Relaxed structures: LuZrTi2P2

Biaxial strain was applied to LuZrTi2P2 in the (001) plane. Positive strain is tensile. The atoms and the rest of the lattice relaxed, so that the only stress is the imposed one.

LuZrTi2P2 (I4mm), relaxed in r2SCAN (our DFT code):
{"group": "I4mm", "cell": {"a": 3.746, "c": 14.611}, "sites": [["Lu", "2a", 0, 0, 0.0011], ["P", "2a", 0, 0, 0.1937], ["P", "2a", 0, 0, 0.4477], ["Ti", "4b", 0, 0.5, 0.3194], ["Zr", "2a", 0, 0, 0.6449]]}

LuZrTi2P2 (I4mm), relaxed in LDA (VASP):
{"group": "I4mm", "cell": {"a": 3.674, "c": 14.38}, "sites": [["Lu", "2a", 0, 0, 0.0011], ["P", "2a", 0, 0, 0.1928], ["P", "2a", 0, 0, 0.4485], ["Ti", "4b", 0, 0.5, 0.3197], ["Zr", "2a", 0, 0, 0.6443]]}

LuZrTi2P2 (I4mm), relaxed in r2SCAN+D3(BJ) (our DFT code):
{"group": "I4mm", "cell": {"a": 3.721, "c": 14.527}, "sites": [["Lu", "2a", 0, 0, 0.0012], ["P", "2a", 0, 0, 0.1935], ["P", "2a", 0, 0, 0.448], ["Ti", "4b", 0, 0.5, 0.3195], ["Zr", "2a", 0, 0, 0.6445]]}

LuZrTi2P2 (I4mm), relaxed in OFR2 (VASP):
{"group": "I4mm", "cell": {"a": 3.729, "c": 14.548}, "sites": [["Lu", "2a", 0, 0, 0.0012], ["P", "2a", 0, 0, 0.1934], ["P", "2a", 0, 0, 0.448], ["Ti", "4b", 0, 0.5, 0.3195], ["Zr", "2a", 0, 0, 0.6447]]}

LuZrTi2P2 (I4mm), relaxed in optB88-vdW (CP2K):
{"group": "I4mm", "cell": {"a": 3.747, "c": 14.641}, "sites": [["Lu", "2a", 0, 0, 0.0014], ["P", "2a", 0, 0, 0.1924], ["P", "2a", 0, 0, 0.4489], ["Ti", "4b", 0, 0.5, 0.3195], ["Zr", "2a", 0, 0, 0.6445]]}

LuZrTi2P2 (I4mm), -1.5% biaxial strain in the (001) plane, relaxed in r2SCAN (our DFT code):
{"group": "I4mm", "cell": {"a": 3.689, "c": 14.734}, "sites": [["Lu", "2a", 0, 0, 0.0019], ["P", "2a", 0, 0, 0.1937], ["P", "2a", 0, 0, 0.4473], ["Ti", "4b", 0, 0.5, 0.3196], ["Zr", "2a", 0, 0, 0.6441]]}

LuZrTi2P2 (I4mm), -1.5% biaxial strain in the (001) plane, relaxed in PBEsol (our DFT code):
{"group": "I4mm", "cell": {"a": 3.65, "c": 14.573}, "sites": [["Lu", "2a", 0, 0, 0.0019], ["P", "2a", 0, 0, 0.1931], ["P", "2a", 0, 0, 0.4479], ["Ti", "4b", 0, 0.5, 0.3197], ["Zr", "2a", 0, 0, 0.6438]]}

LuZrTi2P2 (I4mm), -1.5% biaxial strain in the (001) plane, relaxed in r2SCAN+D3(BJ) (our DFT code):
{"group": "I4mm", "cell": {"a": 3.665, "c": 14.644}, "sites": [["Lu", "2a", 0, 0, 0.002], ["P", "2a", 0, 0, 0.1934], ["P", "2a", 0, 0, 0.4477], ["Ti", "4b", 0, 0.5, 0.3197], ["Zr", "2a", 0, 0, 0.6437]]}

LuZrTi2P2 (I4mm), -1.5% biaxial strain in the (001) plane, relaxed in HSE06 (our DFT code):
{"group": "I4mm", "cell": {"a": 3.681, "c": 14.747}, "sites": [["Lu", "2a", 0, 0, 0.0024], ["P", "2a", 0, 0, 0.1949], ["P", "2a", 0, 0, 0.4458], ["Ti", "4b", 0, 0.5, 0.3194], ["Zr", "2a", 0, 0, 0.6443]]}

LuZrTi2P2 (I4mm), -0.75% biaxial strain in the (001) plane, relaxed in r2SCAN (our DFT code):
{"group": "I4mm", "cell": {"a": 3.717, "c": 14.672}, "sites": [["Lu", "2a", 0, 0, 0.0015], ["P", "2a", 0, 0, 0.1937], ["P", "2a", 0, 0, 0.4475], ["Ti", "4b", 0, 0.5, 0.3195], ["Zr", "2a", 0, 0, 0.6445]]}

LuZrTi2P2 (I4mm), -0.75% biaxial strain in the (001) plane, relaxed in PBEsol (our DFT code):
{"group": "I4mm", "cell": {"a": 3.678, "c": 14.516}, "sites": [["Lu", "2a", 0, 0, 0.0015], ["P", "2a", 0, 0, 0.1931], ["P", "2a", 0, 0, 0.448], ["Ti", "4b", 0, 0.5, 0.3197], ["Zr", "2a", 0, 0, 0.6442]]}

LuZrTi2P2 (I4mm), -0.75% biaxial strain in the (001) plane, relaxed in r2SCAN+D3(BJ) (our DFT code):
{"group": "I4mm", "cell": {"a": 3.693, "c": 14.585}, "sites": [["Lu", "2a", 0, 0, 0.0016], ["P", "2a", 0, 0, 0.1934], ["P", "2a", 0, 0, 0.4478], ["Ti", "4b", 0, 0.5, 0.3196], ["Zr", "2a", 0, 0, 0.6441]]}

LuZrTi2P2 (I4mm), -0.75% biaxial strain in the (001) plane, relaxed in HSE06 (our DFT code):
{"group": "I4mm", "cell": {"a": 3.709, "c": 14.686}, "sites": [["Lu", "2a", 0, 0, 0.002], ["P", "2a", 0, 0, 0.1949], ["P", "2a", 0, 0, 0.4461], ["Ti", "4b", 0, 0.5, 0.3193], ["Zr", "2a", 0, 0, 0.6447]]}

LuZrTi2P2 (I4mm), +0.75% biaxial strain in the (001) plane, relaxed in r2SCAN (our DFT code):
{"group": "I4mm", "cell": {"a": 3.774, "c": 14.549}, "sites": [["Lu", "2a", 0, 0, 0.0007], ["P", "2a", 0, 0, 0.1938], ["P", "2a", 0, 0, 0.4478], ["Ti", "4b", 0, 0.5, 0.3192], ["Zr", "2a", 0, 0, 0.6454]]}

LuZrTi2P2 (I4mm), +0.75% biaxial strain in the (001) plane, relaxed in PBEsol (our DFT code):
{"group": "I4mm", "cell": {"a": 3.733, "c": 14.401}, "sites": [["Lu", "2a", 0, 0, 0.0006], ["P", "2a", 0, 0, 0.1933], ["P", "2a", 0, 0, 0.4482], ["Ti", "4b", 0, 0.5, 0.3195], ["Zr", "2a", 0, 0, 0.6451]]}

LuZrTi2P2 (I4mm), +0.75% biaxial strain in the (001) plane, relaxed in r2SCAN+D3(BJ) (our DFT code):
{"group": "I4mm", "cell": {"a": 3.749, "c": 14.467}, "sites": [["Lu", "2a", 0, 0, 0.0008], ["P", "2a", 0, 0, 0.1936], ["P", "2a", 0, 0, 0.4481], ["Ti", "4b", 0, 0.5, 0.3194], ["Zr", "2a", 0, 0, 0.645]]}

LuZrTi2P2 (I4mm), +0.75% biaxial strain in the (001) plane, relaxed in HSE06 (our DFT code):
{"group": "I4mm", "cell": {"a": 3.765, "c": 14.563}, "sites": [["Lu", "2a", 0, 0, 0.0013], ["P", "2a", 0, 0, 0.1951], ["P", "2a", 0, 0, 0.4464], ["Ti", "4b", 0, 0.5, 0.3189], ["Zr", "2a", 0, 0, 0.6456]]}

LuZrTi2P2 (I4mm), +1.5% biaxial strain in the (001) plane, relaxed in r2SCAN (our DFT code):
{"group": "I4mm", "cell": {"a": 3.802, "c": 14.485}, "sites": [["Lu", "2a", 0, 0, 0.0004], ["P", "2a", 0, 0, 0.1939], ["P", "2a", 0, 0, 0.4479], ["Ti", "4b", 0, 0.5, 0.319], ["Zr", "2a", 0, 0, 0.6459]]}

LuZrTi2P2 (I4mm), +1.5% biaxial strain in the (001) plane, relaxed in PBEsol (our DFT code):
{"group": "I4mm", "cell": {"a": 3.761, "c": 14.344}, "sites": [["Lu", "2a", 0, 0, 0.0003], ["P", "2a", 0, 0, 0.1934], ["P", "2a", 0, 0, 0.4483], ["Ti", "4b", 0, 0.5, 0.3193], ["Zr", "2a", 0, 0, 0.6456]]}

LuZrTi2P2 (I4mm), +1.5% biaxial strain in the (001) plane, relaxed in LDA (VASP):
{"group": "I4mm", "cell": {"a": 3.729, "c": 14.264}, "sites": [["Lu", "2a", 0, 0, 0.0002], ["P", "2a", 0, 0, 0.193], ["P", "2a", 0, 0, 0.4487], ["Ti", "4b", 0, 0.5, 0.3195], ["Zr", "2a", 0, 0, 0.6453]]}

LuZrTi2P2 (I4mm), +1.5% biaxial strain in the (001) plane, relaxed in r2SCAN+D3(BJ) (our DFT code):
{"group": "I4mm", "cell": {"a": 3.777, "c": 14.407}, "sites": [["Lu", "2a", 0, 0, 0.0005], ["P", "2a", 0, 0, 0.1936], ["P", "2a", 0, 0, 0.4482], ["Ti", "4b", 0, 0.5, 0.3192], ["Zr", "2a", 0, 0, 0.6455]]}

LuZrTi2P2 (I4mm), +1.5% biaxial strain in the (001) plane, relaxed in OFR2 (VASP):
{"group": "I4mm", "cell": {"a": 3.784, "c": 14.424}, "sites": [["Lu", "2a", 0, 0, 0.0004], ["P", "2a", 0, 0, 0.1935], ["P", "2a", 0, 0, 0.4482], ["Ti", "4b", 0, 0.5, 0.3192], ["Zr", "2a", 0, 0, 0.6457]]}

LuZrTi2P2 (I4mm), +1.5% biaxial strain in the (001) plane, relaxed in HSE06 (our DFT code):
{"group": "I4mm", "cell": {"a": 3.793, "c": 14.498}, "sites": [["Lu", "2a", 0, 0, 0.001], ["P", "2a", 0, 0, 0.1953], ["P", "2a", 0, 0, 0.4466], ["Ti", "4b", 0, 0.5, 0.3185], ["Zr", "2a", 0, 0, 0.6463]]}

LuZrTi2P2 (I4mm), +1.5% biaxial strain in the (001) plane, relaxed in optB88-vdW (CP2K):
{"group": "I4mm", "cell": {"a": 3.803, "c": 14.514}, "sites": [["Lu", "2a", 0, 0, 0.0004], ["P", "2a", 0, 0, 0.1925], ["P", "2a", 0, 0, 0.4492], ["Ti", "4b", 0, 0.5, 0.3192], ["Zr", "2a", 0, 0, 0.6456]]}

LuZrTi2P2 (I4mm), +1.5% biaxial strain in the (001) plane, other dimensions held, relaxed in r2SCAN (our DFT code):
{"group": "I4mm", "cell": {"a": 3.802, "c": 14.611}, "sites": [["Lu", "2a", 0, 0, 0.0006], ["P", "2a", 0, 0, 0.1941], ["P", "2a", 0, 0, 0.4476], ["Ti", "4b", 0, 0.5, 0.319], ["Zr", "2a", 0, 0, 0.6459]]}

LuZrTi2P2 (I4mm), +1.5% biaxial strain in the (001) plane, other dimensions held, relaxed in PBEsol (our DFT code):
{"group": "I4mm", "cell": {"a": 3.761, "c": 14.458}, "sites": [["Lu", "2a", 0, 0, 0.0005], ["P", "2a", 0, 0, 0.1936], ["P", "2a", 0, 0, 0.4479], ["Ti", "4b", 0, 0.5, 0.3193], ["Zr", "2a", 0, 0, 0.6455]]}

LuZrTi2P2 (I4mm), +1.5% biaxial strain in the (001) plane, other dimensions held, relaxed in r2SCAN+D3(BJ) (our DFT code):
{"group": "I4mm", "cell": {"a": 3.777, "c": 14.527}, "sites": [["Lu", "2a", 0, 0, 0.0007], ["P", "2a", 0, 0, 0.1938], ["P", "2a", 0, 0, 0.4479], ["Ti", "4b", 0, 0.5, 0.3192], ["Zr", "2a", 0, 0, 0.6454]]}

LuZrTi2P2 (I4mm), +1.5% biaxial strain in the (001) plane, other dimensions held, relaxed in HSE06 (our DFT code):
{"group": "I4mm", "cell": {"a": 3.793, "c": 14.624}, "sites": [["Lu", "2a", 0, 0, 0.0012], ["P", "2a", 0, 0, 0.1955], ["P", "2a", 0, 0, 0.4462], ["Ti", "4b", 0, 0.5, 0.3186], ["Zr", "2a", 0, 0, 0.6462]]}
